Trigonal WTi3N4 from first principles

WTi3N4 was built from WMo3N4 (P-3m1; itself made from MoN by substitution) by replacing Mo by Ti.

LDA: plane-wave DFT (VASP), gave the structure
PET-OMAD-S: machine-learned potential, relaxed for itself

Computing times, on virtual CPUs of a shared server
Method | k-points | One run
LDA (VASP) | 14×14×3 | 1.8 min on 1 CPU
PET-OMAD-S | n/a | under 1 s on 1 CPU
One run is the wall time to compute the 8-atom cell from scratch, at fixed geometry with those k-points, plus any analysis of its bands, orbitals and charges, which differs between methods.

The density of states is a broadened average over interpolated bands, and can be 20% or more from the value at the Fermi level itself.

data_WTi3N4
_symmetry_space_group_name_H-M 'P-3m1'
_symmetry_Int_Tables_number 164
_cell_length_a 2.85
_cell_length_b 2.85
_cell_length_c 10.764
_cell_angle_alpha 90
_cell_angle_beta 90
_cell_angle_gamma 120
loop_
_atom_site_label
_atom_site_fract_x
_atom_site_fract_y
_atom_site_fract_z
N1 0.6667 0.3333 0.3694
N2 0.6667 0.3333 0.1182
Ti1 0 0 0.2433
Ti2 0 0 0
W1 0 0 0.5

Method | Formation energy (eV/atom) | Volume per atom (Å³) | Bulk modulus (GPa) | Density of states at E_F (states/eV per atom)
LDA | −1.599 | 9.46 | n/a | 0.61
PET-OMAD-S | −1.378 | 9.60 | 284 | n/a

It has no band gap in LDA, and the states at the Fermi level are mainly Ti d.

At 0 K, PET-OMAD-S finds it unstable, with imaginary vibration in a supercell of 32 atoms (down to 144i cm⁻¹).